Relaxed structures: WMoO6

In a sheet of WMoO6, every W atom was replaced by S, Cr, Te or Re. Each began in the structure of WMoO6, and the atoms and the in-plane lattice relaxed within its symmetry.

A sheet of SMoO6, unstable to distortion according to a learned potential, relaxed in PBE (VASP):
8
Lattice="3.5302 0 0 0 3.5521 0 0 0 18.7374" pbc="T T F"
O 0 0 5.692
S 0 0 7.116
O 1.765 0 7.768
O 0 1.776 7.757
O 0 0 10.933
O 1.765 1.776 10.984
Mo 1.765 0 11.556
O 1.765 0 13.24

A sheet of CrMoO6, unstable to distortion according to a learned potential, relaxed in PBE (VASP):
8
Lattice="3.5785 0 0 0 3.637 0 0 0 19.2128" pbc="T T F"
O 0 0 6.262
Cr 0 0 7.826
O 0 1.818 8.181
O 1.789 0 8.284
O 0 0 10.827
O 1.789 1.818 10.996
Mo 1.789 0 11.449
O 1.789 0 13.129

A sheet of TeMoO6, unstable to distortion according to a learned potential, relaxed in PBE (VASP):
8
Lattice="3.7249 0 0 0 3.7623 0 0 0 19.3155" pbc="T T F"
O 0 0 6.108
Te 0 0 7.894
O 0 1.881 8.505
O 1.862 0 8.665
O 0 0 10.825
O 1.862 1.881 11.027
Mo 1.862 0 11.333
O 1.862 0 13.009

A sheet of ReMoO6, relaxed in PBE (VASP):
8
Lattice="3.7607 0 0 0 3.783 0 0 0 19.2941" pbc="T T F"
O 0 0 6.538
Re 0 0 8.248
O 0 1.892 8.385
O 1.88 0 8.654
O 0 0 10.512
O 1.88 1.892 10.909
Mo 1.88 0 11.182
O 1.88 0 12.854

A sheet of CrMoO6, held on the lattice of WMoO6, relaxed in PBE (VASP) (doubtful):
8
Lattice="3.7502 0 0 0 3.785 0 0 0 19.3549" pbc="T T F"
O 0 0 6.666
Cr 0 0 8.229
O 0 1.892 8.483
O 1.875 0 8.642
O 0 0 10.633
O 1.875 1.892 10.869
Mo 1.875 0 11.146
O 1.875 0 12.823
